SnGe2Pb2 (Cm)

This crystal was built from SnGe2Si2 (Cm; itself made from Si by substitution) by replacing Si by Pb.

Method
The geometry is from r2SCAN (our DFT code, 500 eV cutoff) under symmetry constraints. Values from PBEsol (our DFT code) and the machine-learned potential PET-MAD-S 1.6 follow a separate relaxation.

Computing times, on virtual CPUs of a shared AMD EPYC server
Method | k-points | One run
r2SCAN (our DFT code) | 7×7×7 | 3.4 min on 2 CPUs
PBEsol (our DFT code) | 7×7×7 | 2.4 min on 2 CPUs
TPSS (VASP) | 7×7×7 | not given
HSE06 (our DFT code) | 7×7×7 | 3.4 min on 16 CPUs
HISS (our DFT code) | 7×7×7 | 2.8 min on 16 CPUs
PET-MAD-S 1.6 | n/a | under 1 s on 1 CPU
One run is the wall time to compute the 10-atom cell from scratch, at fixed geometry with those k-points, plus any analysis of its bands, orbitals and charges, which differs between methods.

A machine-learned potential finds that this structure, once disturbed, distorts and gains at least 28 meV per atom. The density of states is a broadened average over interpolated bands, and can be 20% or more from the value at the Fermi level itself.

Structure
The crystal is monoclinic, Cm (No. 8), with a = 14.875 Å, b = 4.400 Å, c = 11.173 Å, β = 118.3°. Its sites are Pb 2a (0.5818, 0, 0.1315), 2a (0.0054, 0, 0.5145), 2a (0.3949, 0, 0.3198), 2a (0.1969, 0, 0.3180); Ge 2a (0.3794, 0, 0.0644), 2a (0.8007, 0, 0.9405), 2a (0.9964, 0, 0.7554), 2a (0.8199, 0, 0.7294); Sn 2a (0.6019, 0, 0.8833), 2a (0.2227, 0, 0.5931).

Properties
Property | Method and value
Formation energy (eV/atom) | r2SCAN gives 0.164, PBEsol gives 0.205, PET-MAD-S 1.6 gives 0.160
Volume per atom (Å³) | r2SCAN gives 32.20, PBEsol gives 31.83, PET-MAD-S 1.6 gives 32.27
Bulk modulus (GPa) | PET-MAD-S 1.6 gives 44
Density of states at E_F (states/eV per atom) | r2SCAN gives 0.13, PBEsol gives 0.17

It has no band gap in r2SCAN, and the states at the Fermi level are mainly Pb p and Ge p. It has none in HSE06 or HISS either.

Stability
At 0 K, r2SCAN finds no imaginary vibration at the zone centre. In r2SCAN it is unstable against its elements.